Orthorhombic SbInO3 from first principles

SbInO3 was built from BiInO3 (Pna21) by replacing Bi by Sb.

The geometry is from r2SCAN (our DFT code, 500 eV cutoff) under symmetry constraints. Single-point runs followed with the hybrid HSE06 (our DFT code) and the hybrid PBEsol0 (our DFT code). Values from PBEsol (our DFT code) follow a separate relaxation.

Computing times, on virtual CPUs of a shared AMD EPYC server
Method | k-points | One run
r2SCAN (our DFT code) | 4×4×3 | 91 s on 1 CPU
PBEsol (our DFT code) | 4×4×3 | 62 s on 1 CPU
r2SCAN (our DFT code, second run) | 4×4×3 | 49 s on 1 CPU
SCAN+rVV10 (VASP) | 4×4×3 | not given
PBEsol0 (our DFT code) | 2×2×2 | 81 s on 1 CPU
HSE06 (our DFT code) | 2×2×2 | 80 s on 1 CPU
One run is the wall time to compute the 20-atom cell from scratch, at fixed geometry with those k-points, plus any analysis of its bands, orbitals and charges, which differs between methods.

Spin-orbit coupling is left out of the properties listed below, though the crystal holds Sb. PBEsol0 is a global hybrid on PBEsol.

Band gap (eV): r2SCAN gives 2.87, HSE06 gives 3.58, PBEsol gives 2.41, PBEsol0 gives 4.22
Formation energy (eV/atom): r2SCAN gives −1.528, PBEsol gives −1.418
Volume per atom (Å³): r2SCAN gives 13.83, PBEsol gives 13.71
Mean static permittivity: r2SCAN gives 24.3, PBEsol gives 40.3
Bulk modulus (GPa): PBEsol gives 96
Harmonic-mean electron mass (m_e): r2SCAN gives 1.344, PBEsol gives 1.516
Harmonic-mean hole mass (m_e): r2SCAN gives 1.66, PBEsol gives 1.57
Long-wavelength refractive index: r2SCAN gives 2.28, PBEsol gives 2.44
Shear modulus (GPa): PBEsol gives 31

In r2SCAN the gap is indirect; the valence edge is mainly O p. The machine-learned potential MACE-MPA-0 has no result, as it relaxes the crystal to another structure.

At 0 K, r2SCAN finds no imaginary vibration at the zone centre.

The crystal is orthorhombic, Pna21 (No. 33), with a = 5.944 Å, b = 5.390 Å, c = 8.634 Å. Its sites are O 4a (0.460, 0.136, 0.465), 4a (0.177, 0.153, 0.712), 4a (0.179, 0.174, 0.145); In 4a (0.486, 0.006, 0.230); Sb 4a (0.068, 0.008, 0.511). In has 6 O at 2.14 to 2.44 Å; Sb has 5 O at 2.01 to 2.62 Å.